Monoclinic PtAu3In2 from first principles

The starting structure is a calculated one from the Alexandria database (agm005860092).

The geometry is from r2SCAN (our DFT code, 500 eV cutoff) under symmetry constraints. Single-point runs followed with the hybrid HISS (our DFT code). Values from PBEsol (our DFT code) and the machine-learned potential PET-OMAD-S follow a separate relaxation.

Computing times, on virtual CPUs of a shared AMD EPYC server
Method | k-points | One run
r2SCAN (our DFT code) | 10×10×3 | 1.8 min on 2 CPUs
r2SCAN (VASP) | 10×10×3 | not given
PBEsol (our DFT code) | 10×10×3 | 2.2 min on 1 CPU
r2SCAN+SOC (our DFT code) | 10×10×3 | 2.9 min on 6 CPUs
OFR2 (VASP) | 10×10×3 | not given
HSE06 (our DFT code) | 10×10×3 | 67 s on 16 CPUs
HISS (our DFT code) | 10×10×3 | 72 s on 16 CPUs
PET-OMAD-S | n/a | under 1 s on 1 CPU
One run is the wall time to compute the 12-atom cell from scratch, at fixed geometry with those k-points, plus any analysis of its bands, orbitals and charges, which differs between methods.

HISS tends to make a metal's bands too wide and its moments too large, so a GGA is often nearer to measurement. HISS is a doubly range-separated hybrid on PBE, with exact exchange only at middle range. The density of states is a broadened average over interpolated bands, and can be 20% or more from the value at the Fermi level itself.

Property | r2SCAN | PBEsol | PET-OMAD-S | HISS
Formation energy (eV/atom) | −0.245 | −0.190 | −0.185 | n/a
Volume per atom (Å³) | 19.27 | 18.73 | 18.63 | n/a
Bulk modulus (GPa) | n/a | 121 | 120 | n/a
Density of states within 0.4 eV of E_F (states/eV per atom) | 0.30 | 0.32 | n/a | 0.25
Highest phonon at Γ (cm⁻¹) | n/a | 181 | 183 | n/a

It has no band gap in r2SCAN. It has none in HSE06 or HISS either.

At 0 K, PBEsol finds no imaginary vibration at the zone centre.

The crystal is monoclinic (C2/m). Its primitive cell in fractional coordinates:
a, b, c = 3.489, 6.901, 10.54 Å; α, β, γ = 109°, 90°, 104.64°
In 0.7718 0.5436 0.139
In 0.2282 0.4564 0.861
In 0.5177 0.0354 0.1728
In 0.4823 0.9646 0.8272
Pt 0.8922 0.7845 0.9768
Pt 0.1078 0.2155 0.0232
Au 0.9367 0.8733 0.5945
Au 0.0633 0.1267 0.4055
Au 0.7232 0.4463 0.3804
Au 0.2768 0.5537 0.6196
Au 0.6144 0.2289 0.6454
Au 0.3856 0.7711 0.3546